ZrCrN2 (P-3m1)

ZrCrN2 was built from ZrMoN2 (P-3m1; itself made from MoN by substitution) by replacing Mo by Cr.

Structure relaxed by PBEsol in a DFT program. Also run on that structure: the hybrid HSE06. Relaxed separately: the machine-learned potential SevenNet-l3i5 and r2SCAN.

Computing times, on virtual CPUs of a shared Intel Xeon (Granite Rapids) server
Method | k-points | One run
PBEsol | 14×14×6 | 65 s on 1 CPU
r2SCAN | 14×14×6 | 2.2 min on 1 CPU
HSE06 | 8×8×3 | 2.9 min on 1 CPU
SevenNet-l3i5 | n/a | under 1 s on 1 CPU
One run is the wall time to compute the 4-atom cell from scratch, at fixed geometry with those k-points, plus any analysis of its bands, orbitals and charges, which differs between methods.

The density of states is a broadened average over interpolated bands, and can be 20% or more from the value at the Fermi level itself. Bulk ZrCrN2 was computed with parallel spins. At its relaxed geometry under PBEsol, the lower of two antiparallel starts ends about 65 meV per magnetic atom lower, so the moment, gap and stability given are not the ground state's.

data_ZrCrN2
_symmetry_space_group_name_H-M 'P-3m1'
_symmetry_Int_Tables_number 164
_cell_length_a 3.006
_cell_length_b 3.006
_cell_length_c 5.306
_cell_angle_alpha 90
_cell_angle_beta 90
_cell_angle_gamma 120
loop_
_atom_site_label
_atom_site_fract_x
_atom_site_fract_y
_atom_site_fract_z
N1 0.6667 0.3333 0.2211
Zr1 0 0 0.5
Cr1 0 0 0

At 0 K, PBEsol finds no imaginary vibration at the zone centre.

Formation energy (eV/atom): PBEsol gives −0.957, SevenNet-l3i5 gives −0.713, r2SCAN gives −1.094
Spin moment per atom (μB): PBEsol gives 0.57, HSE06 gives 0.65, r2SCAN gives 0.62
Volume per atom (Å³): PBEsol gives 10.38, SevenNet-l3i5 gives 10.69, r2SCAN gives 10.79
Bulk modulus (GPa): PBEsol gives 239, SevenNet-l3i5 gives 181
Density of states at E_F (states/eV per atom): PBEsol gives 0.37, r2SCAN gives 0.25
Shear modulus (GPa): PBEsol gives 150, SevenNet-l3i5 gives 78

It has no band gap in PBEsol, and the states at the Fermi level are mainly Cr d and Zr d.